Crystal record: Na2YMnF7 (Imma)

The starting structure is that of Na2MgScF7 (Imma), with Mg replaced by Mn, and Sc replaced by Y.

VASP relaxed the atoms and the lattice in PBE+U, with PBE PAW potentials (F, Na_pv, Mn_pv, Y_sv), a 520 eV cutoff, Gaussian smearing of 0.05 eV, U = 3.9 eV on Mn d and 4×4×4 k-points along the computed cell's own vectors. r2SCAN was run once at that geometry, with no U, from the same starting spins. The spins are collinear and spin–orbit coupling is left out, so no moment has an orbital part. An atom's moment is the part within a sphere round it, so the atoms' moments needn't add up to the cell's. In a test, such moments on V to Ni lay typically 0.2 to 0.4 μB from measured ordered moments. In a test, a search of spin orders like the one below ended with antiparallel spins for three in four known antiferromagnets, and with parallel ones for seven in eight ferromagnets.

Computing times, on virtual CPUs of a shared server
Method | k-points | Work | Runs | Total CPU time
PBE+U (VASP) | 4×4×4 | 1 cell of 22 atoms, relaxed | 5 | 4.8 h
r2SCAN (VASP) | 4×4×4 | 1 cell of 22 atoms, fixed geometry | 1 | 2.5 h
A total includes any relaxation, mostly from another method's geometry, and further runs for band edges, spin states, other properties or references, whose cells and meshes can differ.

A machine-learned potential finds that the relaxed structure, once disturbed, distorts and gains about 31 meV per atom or more. The PBE+U formation energy is against the pure elements, each relaxed by the same method but with no U on Mn. It includes the fitted corrections of Wang et al. (2021) that the Materials Project uses: −0.462 eV for each F and −1.668 eV for each Mn. In a test on known compounds, such values lay typically 0.05 eV per atom from measured enthalpies, and over 0.18 in one case of ten. It doesn't show whether the crystal is stable against other compounds.

Property | Method and value
Net spin moment of the 22-atom cell | PBE+U gives 0.00 μB, r2SCAN gives 0.00 μB
Formation energy | PBE+U gives −3.497 eV/atom
Volume | PBE+U gives 15.60 Å³ per atom

In PBE+U the state given has antiparallel spins that cancel, and a gap at the computed k-points. Its spins started with sizes of 5 μB on Mn. The crystal was first relaxed from a start with parallel spins, and one other pattern of signs was then tried at that geometry. That lay 9 meV per atom of Mn below the first state, so it was relaxed in its turn and is the one given. The first had parallel spins, with a net moment of 10.00 μB for this cell. So small a difference leaves the true order open. The relaxation kept the symmetry of the atoms and their starting spins. Any distortions of under 0.02 Å were then averaged out.

The crystal is orthorhombic (Imma). Its 22-atom cell in extended XYZ format, in Å:
22
Lattice="-3.9327 5.5376 3.9405 3.9327 -5.5376 3.9405 3.9327 5.5376 -3.9405" pbc="T T T"
F 3.933 1.063 1.929
F 3.933 4.475 1.929
F 5.627 1.319 -0.41
F 2.238 4.218 -0.41
F 1.695 -1.319 3.53
F 2.238 1.319 -0.41
F 1.695 4.218 4.351
F 2.238 6.857 0.41
F 1.695 1.319 4.351
F -1.695 4.218 4.351
F 3.933 -2.769 2.497
F 0 4.475 2.012
F 0 1.063 2.012
F 0 8.306 1.443
Na 0 5.538 0
Na 0 0 0
Na 1.966 2.769 1.97
Na -1.966 2.769 1.97
Mn 1.966 2.769 -1.97
Mn 1.966 -2.769 1.97
Y 3.933 0 0
Y 0 0 3.941

Spin moments in μB, in the same order of atoms:
PBE+U: 0.00 0.00 −0.02 0.02 −0.02 0.02 0.02 −0.02 0.02 −0.02 0.00 0.00 0.00 0.00 0.00 0.00 0.00 0.00 4.66 −4.66 0.00 0.00
r2SCAN: 0.00 0.00 −0.03 0.03 −0.03 0.03 0.03 −0.03 0.03 −0.03 0.00 0.00 0.00 0.00 0.00 0.00 0.00 0.00 4.60 −4.60 0.00 0.00